Relaxed structures: ScZnIn2

Films of ScZnIn2 with (001) faces were cut to different thicknesses. Each has the bulk's composition, and bare surfaces. Indices refer to the conventional cell of the ordered crystal (Cmcm). On the hexagonal axes of the simpler crystal in which Sc and In aren't told apart, (001) is of the type {0001}. The in-plane lattice was held at the bulk's, and all atoms relaxed.

ScZnIn2 (Cmcm), relaxed in r2SCAN+rVV10:
{"group": "Cmcm", "cell": {"a": 6.189, "b": 10.442, "c": 4.985}, "sites": [["In", "8g", 0.2406, 0.4141, 0.75], ["Sc", "4c", 0, 0.1656, 0.75], ["Zn", "4c", 0, 0.3314, 0.25]]}

The (001) surface of ScZnIn2 (Cmcm), 5.0 Å film, relaxed in r2SCAN:
8
Lattice="6.097 -0.0038 0 -2.9198 5.3524 0 0 0 15.4821" pbc="T T F"
In 0.215 1.734 6.284
In 1.757 4.331 6.284
Zn 3.027 1.82 6.354
Sc -1.285 4.381 6.936
Sc 4.463 0.967 8.546
Zn 0.15 3.529 9.128
In 1.42 1.018 9.198
In 2.962 3.615 9.198

The (001) surface of ScZnIn2 (Cmcm), 5.0 Å film, relaxed in PBEsol:
8
Lattice="6.046 0.0002 0 -2.8919 5.3096 0 0 0 15.4821" pbc="T T F"
In 0.202 1.732 6.306
In 1.729 4.304 6.306
Zn 3.009 1.804 6.378
Sc -1.282 4.353 6.939
Sc 4.436 0.957 8.543
Zn 0.145 3.505 9.104
In 1.425 1.006 9.176
In 2.952 3.577 9.176

The (001) surface of ScZnIn2 (Cmcm), 5.0 Å film, relaxed in r2SCAN+rVV10:
8
Lattice="6.0693 -0.0053 0 -2.9079 5.3274 0 0 0 15.4821" pbc="T T F"
In 0.212 1.72 6.285
In 1.752 4.313 6.285
Zn 3.019 1.807 6.358
Sc -1.28 4.36 6.93
Sc 4.441 0.962 8.552
Zn 0.143 3.515 9.125
In 1.41 1.009 9.197
In 2.95 3.602 9.197

The (001) surface of ScZnIn2 (Cmcm), 7.4 Å film, relaxed in r2SCAN:
12
Lattice="6.097 -0.0038 0 -2.9198 5.3524 0 0 0 17.9642" pbc="T T F"
In 0.088 1.766 6.334
In 1.668 4.427 6.334
Zn 3.073 1.792 6.56
Sc -1.369 4.431 6.739
Sc 4.505 0.942 8.982
In 1.466 1.016 8.982
Zn 0.133 3.539 8.982
In 2.986 3.575 8.982
Sc -1.369 4.431 11.225
Zn 3.073 1.792 11.404
In 0.088 1.766 11.63
In 1.668 4.427 11.63

The (001) surface of ScZnIn2 (Cmcm), 7.4 Å film, relaxed in PBEsol:
12
Lattice="6.046 0.0002 0 -2.8919 5.3096 0 0 0 17.9642" pbc="T T F"
In 0.083 1.76 6.368
In 1.649 4.395 6.368
Zn 3.054 1.778 6.586
Sc -1.36 4.4 6.751
Sc 4.479 0.931 8.982
In 1.466 1 8.982
Zn 0.125 3.517 8.982
In 2.978 3.544 8.982
Sc -1.36 4.4 11.213
Zn 3.054 1.778 11.379
In 0.083 1.76 11.596
In 1.649 4.395 11.596

The (001) surface of ScZnIn2 (Cmcm), 7.4 Å film, relaxed in r2SCAN+rVV10:
12
Lattice="6.0693 -0.0053 0 -2.9079 5.3274 0 0 0 17.9642" pbc="T T F"
In 0.085 1.758 6.344
In 1.658 4.407 6.344
Zn 3.06 1.783 6.567
Sc -1.365 4.411 6.741
Sc 4.487 0.935 8.982
In 1.462 1.008 8.982
Zn 0.13 3.523 8.982
In 2.975 3.556 8.982
Sc -1.365 4.411 11.223
Zn 3.06 1.783 11.397
In 0.085 1.758 11.62
In 1.658 4.407 11.62

The (001) surface of ScZnIn2 (Cmcm), 9.9 Å film, relaxed in r2SCAN:
16
Lattice="6.097 -0.0038 0 -2.9198 5.3524 0 0 0 20.4462" pbc="T T F"
In 0.172 1.713 6.315
In 1.755 4.378 6.315
Zn 3.181 1.728 6.54
Sc -1.288 4.383 6.698
In 1.576 0.923 8.989
Sc 4.59 0.892 8.967
Zn 0.122 3.546 9.049
In 3.121 3.523 8.989
Zn 3.055 1.803 11.397
In 0.056 1.826 11.457
In 1.601 4.426 11.457
Sc -1.413 4.457 11.479
Sc 4.465 0.966 13.749
Zn -0.004 3.62 13.906
In 1.422 0.97 14.131
In 3.006 3.635 14.131

The (001) surface of ScZnIn2 (Cmcm), 9.9 Å film, relaxed in PBEsol:
16
Lattice="6.046 0.0002 0 -2.8919 5.3096 0 0 0 20.4462" pbc="T T F"
In 0.157 1.711 6.368
In 1.727 4.353 6.368
Zn 3.151 1.72 6.577
Sc -1.289 4.358 6.728
In 1.567 0.915 9.003
Sc 4.555 0.886 8.991
Zn 0.12 3.52 9.043
In 3.1 3.496 9.003
In 0.054 1.814 11.443
Zn 3.034 1.789 11.403
In 1.587 4.394 11.443
Sc -1.401 4.424 11.456
Sc 4.443 0.952 13.719
Zn 0.003 3.59 13.87
In 1.428 0.957 14.078
In 2.997 3.599 14.078

The (001) surface of ScZnIn2 (Cmcm), 9.9 Å film, relaxed in r2SCAN+rVV10:
16
Lattice="6.0693 -0.0053 0 -2.9079 5.3274 0 0 0 20.4462" pbc="T T F"
In 0.166 1.708 6.33
In 1.74 4.359 6.33
Zn 3.165 1.72 6.554
Sc -1.287 4.364 6.704
In 1.571 0.918 8.994
Sc 4.571 0.885 8.974
In 3.107 3.503 8.994
Zn 0.118 3.53 9.05
Zn 3.043 1.792 11.396
In 0.054 1.819 11.453
Sc -1.41 4.437 11.472
In 1.59 4.404 11.453
Sc 4.448 0.958 13.742
Zn -0.004 3.602 13.893
In 1.421 0.963 14.116
In 2.996 3.614 14.116

The (001) surface of ScZnIn2 (Cmcm), 12.4 Å film, relaxed in r2SCAN:
20
Lattice="6.097 -0.0038 0 -2.9198 5.3524 0 0 0 22.9283" pbc="T T F"
In 0.109 1.763 6.318
In 1.681 4.409 6.318
Zn 3.116 1.767 6.553
Sc -1.358 4.424 6.746
Sc 4.554 0.913 8.96
In 1.546 0.965 9.022
In 3.069 3.529 9.022
Zn 0.074 3.574 9.04
Zn 3.117 1.766 11.464
In -0.042 1.86 11.464
Sc -1.464 4.487 11.464
In 1.523 4.495 11.464
In 1.546 0.965 13.907
In 3.069 3.529 13.907
Zn 0.074 3.574 13.888
Sc 4.554 0.913 13.968
Sc -1.358 4.424 16.182
Zn 3.116 1.767 16.375
In 0.109 1.763 16.611
In 1.681 4.409 16.611

The (001) surface of ScZnIn2 (Cmcm), 12.4 Å film, relaxed in PBEsol:
20
Lattice="6.046 0.0002 0 -2.8919 5.3096 0 0 0 22.9283" pbc="T T F"
In 0.101 1.757 6.387
In 1.66 4.381 6.387
Zn 3.09 1.756 6.602
Sc -1.353 4.395 6.788
Sc 4.526 0.903 8.987
In 1.541 0.952 9.049
In 3.056 3.501 9.049
Zn 0.075 3.547 9.054
In -0.036 1.846 11.464
Zn 3.093 1.755 11.464
Sc -1.447 4.452 11.464
In 1.516 4.458 11.464
Sc 4.526 0.903 13.941
In 1.541 0.952 13.879
Zn 0.075 3.547 13.875
In 3.056 3.501 13.879
Sc -1.353 4.395 16.14
Zn 3.09 1.756 16.326
In 0.101 1.757 16.541
In 1.66 4.381 16.541

The (001) surface of ScZnIn2 (Cmcm), 12.4 Å film, relaxed in r2SCAN+rVV10:
20
Lattice="6.0693 -0.0053 0 -2.9079 5.3274 0 0 0 22.9283" pbc="T T F"
In 0.106 1.754 6.336
In 1.671 4.39 6.336
Zn 3.101 1.758 6.571
Sc -1.353 4.404 6.757
Sc 4.535 0.906 8.97
In 1.54 0.959 9.031
In 3.056 3.511 9.031
Zn 0.073 3.557 9.049
Zn 3.1 1.759 11.464
In -0.041 1.852 11.464
Sc -1.459 4.467 11.464
In 1.516 4.472 11.464
In 1.54 0.959 13.898
In 3.056 3.511 13.898
Zn 0.073 3.557 13.879
Sc 4.535 0.906 13.958
Sc -1.353 4.404 16.171
Zn 3.101 1.758 16.358
In 0.106 1.754 16.592
In 1.671 4.39 16.592
